Relaxed structures: Sc6PAs5

In Sc6PAs5, one As atom in 20 (site 3 of 3) was replaced by Ge, Se or Te. All runs used one cell of 48 atoms, in which the atoms and the lattice relaxed.

Sc6PAs5 (C2/m), relaxed in r2SCAN:
{"group": "C2/m", "cell": {"a": 6.675, "b": 11.557, "c": 6.673, "beta": 109.48}, "sites": [["As", "2a", 0, 0, 0], ["As", "4g", 0, 0.3321, 0], ["As", "4h", 0, 0.1665, 0.5], ["P", "2d", 0, 0.5, 0.5], ["Sc", "4i", 0.2459, 0.5, 0.252], ["Sc", "8j", 0.2467, 0.3357, 0.7472]]}

Sc6PAs5 (C2/m), relaxed in HISS:
{"group": "C2/m", "cell": {"a": 6.666, "b": 11.543, "c": 6.663, "beta": 109.48}, "sites": [["As", "2a", 0, 0, 0], ["As", "4g", 0, 0.3322, 0], ["As", "4h", 0, 0.1665, 0.5], ["P", "2d", 0, 0.5, 0.5], ["Sc", "4i", 0.2458, 0.5, 0.252], ["Sc", "8j", 0.2467, 0.3357, 0.7473]]}

Ge substituting for As (site 3 of 3) in Sc6PAs5 (C2/m), 1 in 20, relaxed in r2SCAN:
48
Lattice="-5.5635 5.7825 6.2961 5.5635 5.7825 -6.2961 -7.7886 -5.7825 -6.2926" pbc="T T T"
As -3.338 1.926 -9.441
Sc -5.577 -1.899 -7.884
Sc -2.194 -0.002 -7.881
Sc -5.58 1.9 -7.883
Sc -2.242 3.884 -7.885
As -7.787 -1.941 -6.292
As -4.449 -0.001 -6.297
As -1.114 1.941 -6.294
As -4.45 3.843 -6.297
As 2.224 3.841 -6.296
As -1.114 5.781 -6.291
Sc -6.657 -3.882 -4.699
Sc -3.321 -1.898 -4.702
Sc -6.707 0.002 -4.704
Sc -3.325 1.901 -4.7
Sc -6.659 3.88 -4.699
Sc 0.014 3.883 -4.704
Sc -3.369 5.781 -4.707
Sc 3.306 5.783 -4.709
As -5.563 -1.929 -3.146
P -8.907 -0.003 -3.146
P -2.219 -0.003 -3.146
Ge -5.563 1.926 -3.146
As 1.113 1.926 -3.148
As -8.906 3.859 -3.146
As -2.22 3.859 -3.145
P -5.563 5.788 -3.146
P 1.113 5.783 -3.148
As -2.225 7.708 -3.147
Sc -11.092 -0.002 -1.584
Sc -4.42 0.002 -1.588
Sc -7.802 1.901 -1.592
Sc -1.13 1.9 -1.591
Sc -4.467 3.88 -1.593
Sc -1.08 5.783 -1.586
Sc -4.469 7.683 -1.593
Sc -1.128 9.665 -1.591
As -13.351 0 0.004
As -10.013 1.941 0.002
As -3.335 1.941 0.005
As -6.677 3.843 0.005
As -3.339 5.782 0
As -0.003 7.724 -0.004
Sc -5.547 1.9 1.591
Sc -2.21 3.882 1.592
Sc -5.598 5.781 1.589
Sc -2.209 7.682 1.592
As -4.451 3.855 3.148

Ge substituting for As (site 3 of 3) in Sc6PAs5 (C2/m), 1 in 20, relaxed in PBEsol:
48
Lattice="-5.4948 5.7105 6.2225 5.4948 5.7105 -6.2225 -7.694 -5.7105 -6.2206" pbc="T T T"
As -3.298 1.901 -9.332
Sc -5.512 -1.873 -7.798
Sc -2.165 -0.002 -7.79
Sc -5.513 1.874 -7.795
Sc -2.217 3.839 -7.798
As -7.693 -5.71 -6.22
As -4.396 0 -6.222
As -1.1 1.922 -6.221
As -4.397 3.788 -6.222
As 2.197 3.788 -6.222
Sc -6.633 -0.007 -4.658
Sc -3.272 1.875 -4.651
Sc -6.582 3.843 -4.65
Sc -3.332 5.708 -4.652
Sc 3.261 5.712 -4.653
Sc -6.576 -3.836 -4.641
Sc -3.279 -1.871 -4.645
Sc 0.015 3.838 -4.645
As -5.496 -1.902 -3.11
P -8.796 -0.002 -3.111
P -2.195 -0.002 -3.11
Ge -5.496 1.901 -3.11
As 1.099 1.901 -3.111
As -8.795 3.811 -3.111
As -2.196 3.811 -3.109
P -5.496 5.714 -3.11
P 1.099 5.711 -3.111
As -2.199 7.611 -3.111
Sc -10.954 -0.002 -1.568
Sc -4.358 -0.007 -1.562
Sc -7.719 1.875 -1.569
Sc -1.118 1.874 -1.577
Sc -4.41 3.843 -1.57
Sc -1.064 5.712 -1.569
Sc -4.415 7.585 -1.579
Sc -1.115 9.546 -1.577
As -6.595 0 0.002
As -9.891 1.922 0.001
As -3.296 1.922 0.002
As -6.594 3.788 0.002
As 0.001 3.788 0
As -3.298 5.711 0
As -0.001 7.632 -0.002
Sc -5.478 1.874 1.575
Sc -2.182 3.835 1.577
Sc -5.532 5.709 1.57
Sc -2.179 7.584 1.578
As -4.396 3.809 3.111

Se substituting for As (site 3 of 3) in Sc6PAs5 (C2/m), 1 in 20, relaxed in r2SCAN:
48
Lattice="-5.5619 5.7796 6.2899 5.5619 5.7796 -6.2899 -7.7905 -5.7796 -6.2902" pbc="T T T"
As -3.344 1.925 -9.434
Sc -5.585 -1.899 -7.884
Sc -2.193 -0.002 -7.877
Sc -5.581 1.899 -7.879
Sc -2.242 3.882 -7.881
As -4.456 0.003 -6.282
As -7.787 1.94 -6.281
As -1.105 1.941 -6.296
As -4.455 3.835 -6.282
As 2.229 3.833 -6.284
Sc -6.668 -3.879 -4.697
Sc -3.325 -1.898 -4.699
Sc -6.732 -0.036 -4.735
Sc -3.281 1.898 -4.732
Sc -6.681 3.917 -4.73
Sc 0.018 3.881 -4.696
Sc -3.373 5.778 -4.703
Sc 3.304 5.783 -4.699
As -5.564 -1.918 -3.145
P -8.894 0.002 -3.143
P -2.234 0.002 -3.148
Se -5.564 1.925 -3.145
As 1.112 1.925 -3.145
As -8.894 3.853 -3.142
As -2.235 3.853 -3.148
P -5.564 5.773 -3.145
P 1.112 5.778 -3.145
As -2.223 7.705 -3.146
Sc -11.1 -0.001 -1.588
Sc -4.397 -0.036 -1.555
Sc -7.848 1.898 -1.559
Sc -1.135 1.9 -1.599
Sc -4.447 3.917 -1.561
Sc -1.08 5.783 -1.591
Sc -4.46 7.68 -1.593
Sc -1.127 9.656 -1.594
As -6.673 0.003 -0.008
As -0.005 0.007 -0.005
As -10.024 1.941 0.005
As -3.342 1.94 -0.009
As -6.674 3.835 -0.008
As -0.006 3.833 -0.006
As -3.333 5.787 0.005
Sc -5.548 1.899 1.589
Sc -2.212 3.877 1.594
Sc -5.591 5.779 1.587
Sc -2.203 7.679 1.599
As -4.45 3.855 3.145

Se substituting for As (site 3 of 3) in Sc6PAs5 (C2/m), 1 in 20, relaxed in PBEsol:
48
Lattice="-5.4952 5.7103 6.2104 5.4952 5.7103 -6.2104 -7.6985 -5.7103 -6.212" pbc="T T T"
As -3.305 1.901 -9.316
Sc -5.521 -1.874 -7.787
Sc -2.165 0 -7.777
Sc -5.517 1.874 -7.784
Sc -2.218 3.836 -7.785
As -4.403 0.002 -6.206
As -7.695 1.922 -6.205
As -1.092 1.922 -6.216
As -4.402 3.785 -6.206
As 2.203 3.782 -6.205
Sc -6.651 -0.028 -4.67
Sc -3.25 1.872 -4.662
Sc -6.596 3.865 -4.661
Sc -6.588 -3.835 -4.637
Sc -3.284 -1.874 -4.638
Sc 0.019 3.836 -4.636
Sc -3.337 5.711 -4.646
Sc 3.261 5.712 -4.642
As -5.498 -1.895 -3.106
P -8.791 0.001 -3.103
P -2.206 0.001 -3.109
Se -5.498 1.9 -3.106
As 1.098 1.9 -3.105
As -8.79 3.809 -3.103
As -2.207 3.809 -3.11
P -5.498 5.706 -3.106
P 1.098 5.709 -3.105
As -2.197 7.611 -3.107
Sc -10.964 0 -1.567
Sc -7.747 1.872 -1.55
Sc -1.123 1.874 -1.581
Sc -4.401 3.865 -1.551
Sc -1.065 5.712 -1.569
Sc -4.409 7.586 -1.576
Sc -1.116 9.544 -1.576
Sc -4.346 -0.028 -1.543
As -6.594 0.002 -0.007
As -0.006 0.007 -0.006
As -9.905 1.922 0.004
As -3.302 1.922 -0.007
As -6.595 3.785 -0.007
As -0.006 3.782 -0.006
As -3.293 5.717 0.005
Sc -5.48 1.874 1.572
Sc -2.183 3.834 1.575
Sc -5.528 5.71 1.565
Sc -2.176 7.585 1.58
As -4.397 3.811 3.105

Te substituting for As (site 3 of 3) in Sc6PAs5 (C2/m), 1 in 20, relaxed in r2SCAN:
48
Lattice="-5.5807 5.7988 6.3093 5.5807 5.7988 -6.3093 -7.8165 -5.7988 -6.3093" pbc="T T T"
As -3.359 1.932 -9.457
Sc -5.607 -1.902 -7.913
Sc -2.199 -0.002 -7.902
Sc -5.601 1.905 -7.901
Sc -2.25 3.896 -7.906
As -4.469 -0.001 -6.309
As -7.815 1.946 -6.306
As -1.075 1.947 -6.334
As 2.256 3.822 -6.281
As -4.469 3.852 -6.309
Sc -6.791 -0.099 -4.799
Sc -3.221 1.903 -4.8
Sc -6.738 3.993 -4.794
Sc -6.704 -3.89 -4.698
Sc -3.336 -1.902 -4.713
Sc 0.022 3.896 -4.705
Sc -3.386 5.797 -4.717
Sc 3.312 5.807 -4.706
As -5.583 -1.93 -3.155
P -2.234 -0.007 -3.162
Te -5.583 1.93 -3.155
As 1.116 1.931 -3.155
As -2.239 3.873 -3.162
P -5.583 5.803 -3.155
P 1.116 5.799 -3.155
As -2.226 7.731 -3.162
P -8.932 -0.007 -3.148
As -8.927 3.873 -3.147
Sc -11.141 -0.004 -1.598
Sc -1.152 1.906 -1.623
Sc -1.081 5.807 -1.603
Sc -4.461 7.708 -1.611
Sc -1.125 9.683 -1.605
Sc -4.375 -0.099 -1.51
Sc -7.945 1.903 -1.51
Sc -4.427 3.993 -1.516
As -6.697 -0.001 0
As -0.023 0.032 -0.026
As -10.091 1.947 0.025
As -3.35 1.946 -0.003
As -0.025 3.822 -0.028
As -6.697 3.852 -0.001
As -3.326 5.831 0.026
Sc -5.565 1.905 1.592
Sc -2.224 3.884 1.605
Sc -5.605 5.795 1.598
Sc -2.197 7.705 1.623
As -4.465 3.865 3.155

Te substituting for As (site 3 of 3) in Sc6PAs5 (C2/m), 1 in 20, relaxed in PBEsol:
48
Lattice="-5.514 5.7293 6.2285 5.514 5.7293 -6.2285 -7.7241 -5.7293 -6.2294" pbc="T T T"
As -3.322 1.908 -9.335
Sc -5.544 -1.878 -7.813
Sc -2.17 0.002 -7.798
Sc -5.539 1.88 -7.804
Sc -2.224 3.848 -7.805
As -1.057 1.928 -6.256
As -4.418 -0.001 -6.228
As -7.723 1.927 -6.224
As -4.417 3.801 -6.227
As 2.232 3.767 -6.198
Sc -3.295 -1.881 -4.653
Sc -6.713 -0.096 -4.734
Sc -3.185 1.877 -4.732
Sc -6.656 3.945 -4.725
Sc -3.35 5.731 -4.66
Sc -6.629 -3.845 -4.636
Sc 0.024 3.852 -4.645
Sc 3.27 5.736 -4.648
As -5.517 -1.906 -3.115
P -8.825 -0.009 -3.105
P -2.208 -0.009 -3.124
Te -5.517 1.905 -3.115
As 1.102 1.906 -3.114
As -8.821 3.829 -3.104
As -2.213 3.829 -3.125
P -5.517 5.734 -3.115
P 1.102 5.73 -3.114
As -2.197 7.637 -3.124
Sc -11.007 -0.004 -1.575
Sc -1.142 1.881 -1.61
Sc -1.065 5.736 -1.581
Sc -4.405 7.613 -1.594
Sc -1.114 9.571 -1.585
Sc -4.321 -0.096 -1.496
Sc -7.849 1.877 -1.498
Sc -4.378 3.945 -1.505
As -6.616 -0.001 -0.001
As -0.026 0.035 -0.029
As -9.977 1.928 0.026
As -3.311 1.927 -0.005
As -6.617 3.801 -0.002
As -0.028 3.767 -0.031
As -3.284 5.765 0.028
Sc -5.495 1.88 1.574
Sc -2.196 3.842 1.585
Sc -5.54 5.725 1.574
Sc -2.167 7.61 1.61
As -4.412 3.82 3.114

Te substituting for As (site 3 of 3) in Sc6PAs5 (C2/m), 1 in 20, relaxed in HISS:
48
Lattice="-5.5684 5.7865 6.2975 5.5684 5.7865 -6.2975 -7.7987 -5.7865 -6.2971" pbc="T T T"
As -3.35 1.928 -9.438
Sc -5.594 -1.897 -7.899
Sc -2.193 -0.003 -7.887
Sc -5.588 1.901 -7.885
Sc -2.245 3.89 -7.89
As -4.459 0 -6.296
As -7.796 1.941 -6.293
As -1.071 1.942 -6.323
As -4.459 3.844 -6.295
As 2.252 3.813 -6.269
Sc -6.777 -0.1 -4.792
Sc -3.212 1.899 -4.793
Sc -6.723 3.987 -4.787
Sc -6.688 -3.882 -4.688
Sc -3.327 -1.897 -4.704
Sc 0.021 3.889 -4.696
Sc -3.379 5.783 -4.708
Sc 3.304 5.795 -4.697
P -2.231 -0.006 -3.155
As -2.236 3.863 -3.156
As -2.222 7.715 -3.156
As -5.57 -1.923 -3.148
P -8.909 -0.006 -3.142
Te -5.57 1.926 -3.148
As 1.113 1.927 -3.149
As -8.905 3.863 -3.141
P -5.57 5.788 -3.148
P 1.113 5.787 -3.149
Sc -11.115 -0.005 -1.596
Sc -1.15 1.901 -1.62
Sc -1.077 5.795 -1.601
Sc -4.452 7.691 -1.609
Sc -1.123 9.662 -1.601
Sc -4.364 -0.1 -1.505
Sc -7.929 1.899 -1.504
Sc -4.417 3.987 -1.51
As -6.681 0 -0.001
As -0.023 0.032 -0.026
As -10.069 1.942 0.026
As -3.344 1.941 -0.004
As -6.682 3.844 -0.002
As -0.025 3.813 -0.029
As -3.318 5.819 0.027
Sc -5.553 1.901 1.588
Sc -2.219 3.876 1.601
Sc -5.594 5.782 1.596
Sc -2.192 7.688 1.62
As -4.455 3.856 3.149
